Relaxed structures: In3AsSb2

In In3AsSb2, one Sb atom in 8 (next to 5 In and 1 Sb) was replaced by P, Sn or Te. All runs used one cell of 24 atoms, in which the atoms and the lattice relaxed.

In3AsSb2 (C2/m), relaxed in r2SCAN (our DFT code):
{"group": "C2/m", "cell": {"a": 6.09, "b": 5.977, "c": 17.941, "beta": 90.23}, "sites": [["As", "4i", 0.0672, 0, 0.9343], ["In", "4i", 0.0223, 0.5, 0.5946], ["In", "4i", 0.041, 0, 0.228], ["In", "4i", 0.0865, 0.5, 0.9212], ["Sb", "4i", 0.0211, 0, 0.5785], ["Sb", "4i", 0.0427, 0.5, 0.2406]]}

In3AsSb2 (C2/m), relaxed in PBEsol (our DFT code):
{"group": "C2/m", "cell": {"a": 6.056, "b": 5.924, "c": 17.425, "beta": 90.46}, "sites": [["As", "4i", 0.0734, 0, 0.9325], ["In", "4i", 0.0551, 0.5, 0.5939], ["In", "4i", 0.0705, 0, 0.2334], ["In", "4i", 0.0923, 0.5, 0.92], ["Sb", "4i", 0.0522, 0, 0.5806], ["Sb", "4i", 0.0737, 0.5, 0.2418]]}

In3AsSb2 (C2/m), relaxed in optPBE-vdW (VASP):
{"group": "C2/m", "cell": {"a": 6.191, "b": 6.087, "c": 18.286, "beta": 90.38}, "sites": [["As", "4i", 0.0749, 0, 0.935], ["In", "4i", 0.0215, 0.5, 0.5931], ["In", "4i", 0.0445, 0, 0.227], ["In", "4i", 0.0851, 0.5, 0.9196], ["Sb", "4i", 0.0198, 0, 0.5783], ["Sb", "4i", 0.0471, 0.5, 0.2426]]}

In3AsSb2 (C2/m), relaxed in HSE06 (our DFT code):
{"group": "C2/m", "cell": {"a": 6.102, "b": 5.945, "c": 17.767, "beta": 90.46}, "sites": [["As", "4i", 0.0652, 0, 0.9338], ["In", "4i", 0.0514, 0.5, 0.598], ["In", "4i", 0.0628, 0, 0.2325], ["In", "4i", 0.0925, 0.5, 0.9208], ["Sb", "4i", 0.0488, 0, 0.5783], ["Sb", "4i", 0.0667, 0.5, 0.2399]]}

P substituting for Sb (next to 5 In and 1 Sb) in In3AsSb2 (C2/m), 1 in 8, relaxed in r2SCAN (our DFT code) (doubtful: the cell, or its vacuum, may be too small for this result):
24
Lattice="0 5.9158 0 -6.0425 0 0.0205 2.9641 2.9579 17.8919" pbc="T T T"
As -0.321 5.916 1.111
As -3.355 2.958 1.158
In -0.421 2.958 1.452
In -3.547 5.916 1.494
In -2.768 2.958 4.088
Sb 0.267 2.958 4.339
Sb -2.721 5.916 4.347
In 0.323 5.916 4.739
In -0.271 2.958 7.325
In -2.989 5.916 7.338
P -0.274 5.916 7.487
Sb -3.3 2.958 7.558
Sb 0.034 5.916 10.01
Sb -3.013 2.958 10.39
In 0.011 2.958 10.578
In -2.983 5.916 10.562
Sb -0.317 2.958 13.513
Sb -3.344 5.916 13.501
In -3.342 2.958 13.842
In -0.321 5.916 13.819
In 0.447 2.958 16.499
In -2.575 5.916 16.457
As -2.588 2.958 16.671
As 0.427 5.916 16.668

P substituting for Sb (next to 5 In and 1 Sb) in In3AsSb2 (C2/m), 1 in 8, relaxed in PBEsol (our DFT code) (doubtful: the cell, or its vacuum, may be too small for this result):
24
Lattice="0 5.8514 0 -6.0365 0 -0.0274 3.101 2.9257 17.2642" pbc="T T T"
As -3.474 2.926 1.118
As -0.464 5.851 1.11
In -0.594 2.926 1.376
In -3.716 5.851 1.45
In -2.625 2.926 4.076
Sb 0.415 2.926 4.151
Sb -2.574 5.851 4.166
In 0.427 5.851 4.67
In -0.455 2.926 7.064
In -3.138 5.851 7.124
Sb -3.479 2.926 7.207
P -0.437 5.851 7.256
Sb 0.624 5.851 9.616
Sb -2.464 2.926 9.943
In 0.576 2.926 10.204
In -2.293 5.851 10.278
Sb -0.405 2.926 12.987
Sb -3.491 5.851 12.959
In -3.408 2.926 13.189
In -0.433 5.851 13.184
In -2.427 5.851 15.804
In 0.583 2.926 15.894
As -2.493 2.926 16.001
As 0.519 5.851 16.013

P substituting for Sb (next to 5 In and 1 Sb) in In3AsSb2 (C2/m), 1 in 8, relaxed in optPBE-vdW (VASP) (doubtful: the cell, or its vacuum, may be too small for this result):
24
Lattice="0 6.0224 0 -6.1563 0 0.0275 3.0001 3.0112 18.1582" pbc="T T T"
As -0.386 6.022 1.15
As -3.474 3.011 1.175
In -0.465 3.011 1.485
In -3.664 6.022 1.538
In -2.778 3.011 4.152
Sb 0.322 3.011 4.417
Sb -2.707 6.022 4.416
In 0.383 6.022 4.77
In -0.304 3.011 7.433
In -3.055 6.022 7.447
P -0.277 6.022 7.622
Sb -3.385 3.011 7.662
Sb 0.058 6.022 10.173
Sb -3.024 3.011 10.539
In -3.01 6.022 10.737
In 0.063 3.011 10.75
Sb -0.387 3.011 13.715
Sb -3.478 6.022 13.702
In -0.391 6.022 13.991
In -3.463 3.011 14.054
In 0.436 3.011 16.739
In -2.636 6.022 16.692
As -2.662 3.011 16.946
As 0.41 6.022 16.924

P substituting for Sb (next to 5 In and 1 Sb) in In3AsSb2 (C2/m), 1 in 8, relaxed in HSE06 (our DFT code) (doubtful: the cell, or its vacuum, may be too small for this result):
24
Lattice="0 5.8176 0 -6.1427 0 -0.012 3.109 2.9088 17.7487" pbc="T T T"
As -3.266 2.909 1.009
As -0.209 5.818 0.975
In -0.519 2.909 1.465
In -3.64 5.818 1.479
Sb 0.289 2.909 4.277
Sb -2.865 5.818 4.3
In -2.755 2.909 4.419
In 0.166 5.818 4.847
In -0.704 2.909 7.283
In -3.39 5.818 7.346
Sb -3.826 2.909 7.401
P -0.723 5.818 7.424
Sb 0.425 5.818 9.709
Sb -2.683 2.909 10.049
In 0.456 2.909 10.505
In -2.428 5.818 10.611
Sb -0.317 2.909 13.321
Sb -3.394 5.818 13.353
In -3.399 2.909 13.726
In -0.313 5.818 13.761
As -2.334 2.909 16.407
In 0.694 2.909 16.386
In -2.397 5.818 16.352
As 0.729 5.818 16.436

Sn substituting for Sb (next to 5 In and 1 Sb) in In3AsSb2 (C2/m), 1 in 8, relaxed in r2SCAN (our DFT code):
24
Lattice="0 5.9439 0 -6.0953 0 0.0285 2.9659 2.972 18.028" pbc="T T T"
As -3.259 2.972 1.244
As -0.212 5.944 1.258
In -0.438 2.972 1.476
In -3.503 5.944 1.499
In -2.714 2.972 4.329
Sb 0.361 2.972 4.349
Sb -2.658 5.944 4.36
In 0.388 5.944 4.47
In -0.427 2.972 7.251
In -3.453 5.944 7.257
Sb -3.471 2.972 7.648
Sn -0.416 5.944 7.588
Sb -2.868 2.972 10.445
Sb 0.221 5.944 10.402
In -2.835 5.944 10.746
In 0.187 2.972 10.76
In -0.25 5.944 13.524
In -3.348 2.972 13.715
Sb -0.307 2.972 13.713
Sb -3.312 5.944 13.709
In 0.327 2.972 16.612
In -2.706 5.944 16.612
As 0.097 5.944 16.838
As -2.958 2.972 16.874

Sn substituting for Sb (next to 5 In and 1 Sb) in In3AsSb2 (C2/m), 1 in 8, relaxed in PBEsol (our DFT code):
24
Lattice="0 5.9068 0 -6.0648 0 0.0073 3.0106 2.9534 17.3429" pbc="T T T"
As -3.462 2.953 1.196
As -0.43 5.907 1.209
In -0.557 2.953 1.38
In -3.615 5.907 1.423
In -2.595 2.953 4.096
Sb 0.471 2.953 4.187
Sb -2.537 5.907 4.203
In 0.476 5.907 4.178
In -0.518 2.953 7.019
In -3.621 5.907 7.007
Sb -3.541 2.953 7.296
Sn -0.578 5.907 7.259
Sb 0.405 5.907 10.025
Sb -2.719 2.953 10.072
In 0.327 2.953 10.323
In -2.618 5.907 10.271
In -0.32 5.907 13.09
In -3.451 2.953 13.249
Sb -0.435 2.953 13.211
Sb -3.379 5.907 13.172
In 0.589 2.953 15.995
In -2.404 5.907 15.951
As -2.586 2.953 16.203
As 0.447 5.907 16.187

Sn substituting for Sb (next to 5 In and 1 Sb) in In3AsSb2 (C2/m), 1 in 8, relaxed in optPBE-vdW (VASP):
24
Lattice="0 6.0671 0 -6.1523 0 -0.0017 3.0851 3.0336 18.4988" pbc="T T T"
As -3.28 3.034 1.254
As -0.21 6.067 1.287
In -0.343 3.034 1.585
In -3.431 6.067 1.585
In -2.685 3.034 4.549
Sb 0.417 3.034 4.53
Sb -2.612 6.067 4.514
In 0.469 6.067 4.621
In -0.408 3.034 7.48
In -3.478 6.067 7.459
Sb -3.487 3.034 7.836
Sn -0.409 6.067 7.775
Sb 0.289 6.067 10.635
Sb -2.84 3.034 10.685
In 0.236 3.034 10.987
In -2.796 6.067 10.957
In -0.195 6.067 13.784
In -3.353 3.034 13.941
Sb -0.275 3.034 14.004
Sb -3.282 6.067 13.985
In 0.322 3.034 16.98
In -2.747 6.067 16.967
As -2.893 3.034 17.297
As 0.184 6.067 17.269

Sn substituting for Sb (next to 5 In and 1 Sb) in In3AsSb2 (C2/m), 1 in 8, relaxed in HSE06 (our DFT code):
24
Lattice="0 5.919 0 -6.0963 0 0.0232 2.9807 2.9595 17.7684" pbc="T T T"
As -3.436 2.959 1.218
As -0.375 5.919 1.214
In -0.53 2.959 1.402
In -3.629 5.919 1.474
In -2.645 2.959 4.13
Sb 0.44 2.959 4.252
Sb -2.575 5.919 4.288
In 0.449 5.919 4.32
In -0.48 2.959 7.111
In -3.541 5.919 7.127
Sb -3.518 2.959 7.55
Sn -0.491 5.919 7.485
Sb -2.761 2.959 10.299
Sb 0.317 5.919 10.26
In -2.744 5.919 10.624
In 0.303 2.959 10.668
In -0.371 5.919 13.355
Sb -3.458 5.919 13.54
In -3.49 2.959 13.62
Sb -0.466 2.959 13.568
In -2.482 5.919 16.342
In 0.504 2.959 16.397
As -2.728 2.959 16.634
As 0.322 5.919 16.623

Te substituting for Sb (next to 5 In and 1 Sb) in In3AsSb2 (C2/m), 1 in 8, relaxed in r2SCAN (our DFT code):
24
Lattice="0 5.9953 0 -6.125 0 -0.0167 3.1083 2.9976 17.832" pbc="T T T"
As -3.52 2.998 1.167
As -0.458 5.995 1.168
In -0.589 2.998 1.373
In -3.661 5.995 1.362
In -2.824 2.998 4.03
In 0.229 5.995 4.08
Sb 0.255 2.998 4.28
Sb -2.821 5.995 4.27
In -0.02 2.998 7.23
In -3.071 5.995 7.224
Sb -3.069 2.998 7.505
Te 0.005 5.995 7.529
Sb -2.925 2.998 10.352
Sb 0.139 5.995 10.422
In 0.143 2.998 10.583
In -2.917 5.995 10.586
Sb -0.234 2.998 13.529
Sb -3.312 5.995 13.527
In -3.288 2.998 13.706
In -0.24 5.995 13.735
In 0.603 2.998 16.427
In -2.458 5.995 16.418
As -2.616 2.998 16.634
As 0.448 5.995 16.649

Te substituting for Sb (next to 5 In and 1 Sb) in In3AsSb2 (C2/m), 1 in 8, relaxed in PBEsol (our DFT code):
24
Lattice="0 5.9358 0 -6.0934 0 0.032 2.9522 2.9679 17.2653" pbc="T T T"
As -0.588 5.936 1.135
As -3.652 2.968 1.174
In -0.736 2.968 1.351
In -3.788 5.936 1.37
In -2.758 2.968 4.028
Sb 0.317 2.968 4.14
In 0.25 5.936 4.052
Sb -2.773 5.936 4.165
In -0.214 2.968 7.053
In -3.242 5.936 7.088
Sb -3.236 2.968 7.296
Te -0.173 5.936 7.31
Sb -2.511 2.968 10.103
In 0.533 2.968 10.246
Sb 0.614 5.936 10.245
In -2.431 5.936 10.267
Sb -3.704 5.936 13.022
Sb -0.576 2.968 13.063
In -3.607 2.968 13.21
In -0.644 5.936 13.263
In 0.399 2.968 15.891
In -2.667 5.936 15.901
As -2.776 2.968 16.086
As 0.267 5.936 16.11

Te substituting for Sb (next to 5 In and 1 Sb) in In3AsSb2 (C2/m), 1 in 8, relaxed in optPBE-vdW (VASP):
24
Lattice="0 6.0967 0 -6.2341 0 0.0292 3.0291 3.0484 18.1503" pbc="T T T"
As -3.648 3.048 1.2
As -0.527 6.097 1.18
In -0.613 3.048 1.435
In -3.736 6.097 1.437
In -2.847 3.048 4.114
In 0.272 6.097 4.124
Sb 0.296 3.048 4.382
Sb -2.833 6.097 4.395
In -0.133 3.048 7.37
In -3.195 6.097 7.392
Sb -3.226 3.048 7.681
Te -0.066 6.097 7.722
Sb -2.933 3.048 10.564
Sb 0.228 6.097 10.625
In 0.187 3.048 10.793
In -2.88 6.097 10.82
Sb -0.447 3.048 13.754
Sb -3.603 6.097 13.758
In -3.55 3.048 14
In -0.477 6.097 14.035
In 0.439 3.048 16.697
In -2.696 6.097 16.715
As -2.794 3.048 16.984
As 0.322 6.097 16.978

Te substituting for Sb (next to 5 In and 1 Sb) in In3AsSb2 (C2/m), 1 in 8, relaxed in HSE06 (our DFT code):
24
Lattice="0 5.9614 0 -6.1456 0 0.0316 2.9789 2.9807 17.6046" pbc="T T T"
As -3.609 2.981 1.184
As -0.525 5.961 1.159
In -0.698 2.981 1.362
In -3.759 5.961 1.364
In 0.267 5.961 4.039
In -2.796 2.981 4.071
Sb 0.306 2.981 4.214
Sb -2.791 5.961 4.237
In -0.21 2.981 7.131
In -3.263 5.961 7.163
Sb -3.256 2.981 7.491
Te -0.169 5.961 7.522
Sb -2.6 2.981 10.272
Sb 0.513 5.961 10.345
In 0.449 2.981 10.526
In -2.578 5.961 10.554
In -3.594 2.981 13.449
Sb -0.549 2.981 13.369
Sb -3.68 5.961 13.353
In -0.588 5.961 13.521
In 0.436 2.981 16.196
In -2.674 5.961 16.222
As -2.851 2.981 16.446
As 0.219 5.961 16.447
